Relaxed structures: TeO2

Films of TeO2 with (101) faces were cut to different thicknesses. Each has the bulk's composition, and bare surfaces. The in-plane lattice was held at the bulk's, and all atoms relaxed.

TeO2 (P41212), relaxed in PBEsol (our DFT code):
{"group": "P4_12_12", "cell": {"a": 4.837, "c": 7.468}, "sites": [["O", "8b", 0.1417, 0.2502, 0.1929], ["Te", "4a", 0.0205, 0.0205, 0]]}

The (101) surface of TeO2 (P41212), 4.1 Å film, relaxed in PBEsol (our DFT code):
12
Lattice="8.8975 0 0 0 4.8367 0 0 0 15.8783" pbc="T T F"
O 4.886 3.626 6.324
Te 6.568 4.505 6.632
O 8.558 0.42 6.948
Te 3.2 2.864 7.335
O 2.451 4.597 7.475
O 5.652 0.916 7.801
O 7.137 3.335 8.078
O 1.44 2.179 8.404
Te 0.692 0.446 8.543
O 4.231 2.838 8.93
Te 6.221 2.087 9.247
O 7.903 1.207 9.555

The (101) surface of TeO2 (P41212), 8.1 Å film, relaxed in PBEsol (our DFT code):
24
Lattice="8.8975 0 0 0 4.8367 0 0 0 19.938" pbc="T T F"
O 4.685 3.96 6.531
Te 6.466 4.808 6.71
O 8.499 0.673 6.805
O 1.924 3.899 7.088
Te 3.34 2.685 7.373
O 7.156 3.404 7.773
O 5.749 1.057 8.184
Te 0.605 0.098 8.329
O 2 1.375 8.569
O 4.038 3.117 9.103
O 8.342 1.64 9.427
Te 6.599 2.303 9.464
O 1.818 4.059 10.511
Te 3.561 4.721 10.474
O 6.122 0.699 10.835
O 8.159 3.794 11.369
Te 0.658 2.516 11.609
O 4.411 3.476 11.754
O 3.003 0.985 12.165
Te 6.82 0.267 12.565
O 8.236 1.481 12.85
O 1.661 3.092 13.133
Te 3.694 2.39 13.228
O 5.474 1.542 13.407

The (101) surface of TeO2 (P41212), 8.1 Å film, relaxed in r2SCAN (VASP):
24
Lattice="9.0652 0 0 0 4.8335 0 0 0 19.938" pbc="T T F"
O 4.715 3.969 6.552
Te 6.501 4.726 6.695
O 8.572 0.614 6.814
O 1.996 4.053 7.103
Te 3.294 2.726 7.354
O 7.167 3.287 7.694
O 5.878 0.928 8.232
Te 0.578 0.173 8.299
O 1.854 1.55 8.461
O 4.02 3.086 9.07
O 8.448 1.665 9.404
Te 6.694 2.225 9.422
O 1.904 4.082 10.534
Te 3.657 4.642 10.516
O 6.331 0.669 10.868
O 8.497 3.966 11.477
Te 0.708 2.59 11.639
O 4.473 3.345 11.706
O 3.184 0.87 12.244
Te 7.057 0.309 12.584
O 8.355 1.636 12.835
O 1.779 3.031 13.124
Te 3.85 2.309 13.242
O 5.636 1.553 13.386

The (101) surface of TeO2 (P41212), 12.2 Å film, relaxed in PBEsol (our DFT code):
36
Lattice="8.8975 0 0 0 4.8367 0 0 0 23.9977" pbc="T T F"
O 4.743 3.935 6.556
Te 6.506 4.796 6.711
O 8.542 0.716 6.795
O 1.986 3.968 7.055
Te 3.353 2.7 7.388
O 7.233 3.461 7.834
O 5.791 1.112 8.126
Te 0.647 0.123 8.291
O 1.98 1.454 8.562
O 3.99 3.145 9.132
O 8.381 1.632 9.461
Te 6.618 2.287 9.49
Te 3.595 4.7 10.561
O 1.785 4.121 10.686
O 6.165 0.656 10.759
O 8.051 3.575 11.297
Te 0.709 2.475 11.518
O 4.462 3.511 11.768
O 3.069 1.093 12.229
Te 6.822 0.057 12.48
O 8.377 1.157 12.701
O 1.366 3.074 13.239
O 5.746 1.702 13.311
Te 3.936 2.281 13.436
O 8.047 4.05 14.537
Te 0.913 4.705 14.507
O 3.54 0.727 14.866
O 5.55 3.872 15.436
Te 6.884 2.541 15.707
O 1.74 3.53 15.871
O 0.298 1.042 16.163
Te 4.178 0.282 16.61
O 5.544 1.55 16.943
O 7.886 3.135 17.202
Te 1.025 2.378 17.287
O 2.787 1.517 17.442

The (101) surface of TeO2 (P41212), 12.2 Å film, relaxed in r2SCAN (VASP):
36
Lattice="9.0652 0 0 0 4.8335 0 0 0 23.9977" pbc="T T F"
O 4.768 3.929 6.561
Te 6.53 4.73 6.675
O 8.593 0.669 6.763
O 2.037 4.127 7.029
Te 3.285 2.755 7.335
O 7.251 3.379 7.755
O 5.882 1.02 8.129
Te 0.596 0.198 8.227
O 1.8 1.632 8.416
O 3.918 3.135 9.076
O 8.442 1.61 9.414
Te 6.694 2.225 9.424
Te 3.614 4.623 10.574
O 1.809 4.124 10.725
O 6.299 0.636 10.758
O 8.255 3.64 11.313
Te 0.687 2.514 11.546
O 4.474 3.388 11.693
O 3.199 0.972 12.305
Te 6.986 0.097 12.452
O 8.482 1.223 12.685
O 1.373 3.053 13.239
O 5.863 1.707 13.272
Te 4.058 2.207 13.424
O 8.296 4.027 14.583
Te 0.979 4.642 14.574
O 3.755 0.718 14.921
O 5.873 4.049 15.582
Te 7.077 2.615 15.771
O 1.79 3.437 15.868
O 0.422 0.962 16.243
Te 4.387 0.338 16.662
O 5.636 1.71 16.969
O 8.145 3.086 17.235
Te 1.142 2.313 17.322
O 2.905 1.512 17.436
